BaTaRhO6 (P312)

The starting structure is a calculated one from the Alexandria database (agm005094213).

PBEsol: plane-wave DFT (VASP), gave the structure
MACE-MPA-0: machine-learned potential, relaxed for itself
SCAN+rVV10: meta-GGA DFT (VASP), relaxed for itself

Computing times, on virtual CPUs of a shared Intel Xeon server
Method | k-points | One run
PBEsol (VASP) | 7×7×5 | not given
r2SCAN (VASP) | 7×7×5 | not given
SCAN+rVV10 (VASP) | 7×7×5 | not given
SCAN0 (VASP) | 4×4×3 | not given
HSE06 (VASP) | 4×4×3 | not given
MACE-MPA-0 | n/a | under 1 s on 1 CPU
PBEsol+DMFT (w2dynamics) | 8×8×6 | 17 min on 8 CPUs
One run is the wall time to compute the 9-atom cell from scratch, at fixed geometry with those k-points, plus any analysis of its bands, orbitals and charges, which differs between methods. DMFT's k-points and times are for primitive cells, which can have fewer atoms, and one run covers its bands and all the iterations of its loop.

PBEsol often misses the gap of magnetic compounds like this one. SCAN+rVV10 is the meta-GGA SCAN with nonlocal correlation for dispersion forces. The spins were started parallel, and another order may lie lower.

{"space_group": "P312 (No. 149)", "abc_angstrom": [5.26, 5.26, 5.689], "angles": [90, 90, 120], "sites": [["O", "6l", 0.005, 0.3839, 0.3077], ["Rh", "1d", 0.3333, 0.6667, 0.5], ["Ba", "1a", 0, 0, 0], ["Ta", "1f", 0.6667, 0.3333, 0.5]]}

Ba has 6 O at 2.66 Å; Ta has 6 O at 1.99 Å; Rh has 6 O at 1.96 Å.

At 0 K, PBEsol finds no imaginary vibration at the zone centre.

Property | Method and value
Formation energy (eV/atom) | PBEsol gives −2.117, SCAN+rVV10 gives −2.301
Spin moment per atom (μB) | PBEsol gives 0.22, SCAN+rVV10 gives 0.22
Volume per atom (Å³) | PBEsol gives 15.15, MACE-MPA-0 gives 15.98, SCAN+rVV10 gives 15.16
Bulk modulus (GPa) | PBEsol gives 95, MACE-MPA-0 gives 79
Shear modulus (GPa) | PBEsol gives 35, MACE-MPA-0 gives 31
Debye temperature from elasticity (K) | PBEsol gives 316, MACE-MPA-0 gives 301
Highest TO phonon at Γ (cm⁻¹) | PBEsol gives 711, MACE-MPA-0 gives 674

It has no band gap in PBEsol. Dynamical mean-field theory (PBEsol+DMFT in w2dynamics; U = 4.5 eV and J = 0.67 eV on Rh d; a static U of 8 eV on O p) describes the paramagnet at 600 K. Such results depend on U and J, and some true Mott insulators stay metals. The paramagnet is a bad metal, in which d electrons of Rh scatter too strongly to form quasiparticles, so it has no mass enhancement. It has unscreened d moments of up to 1.4 μB.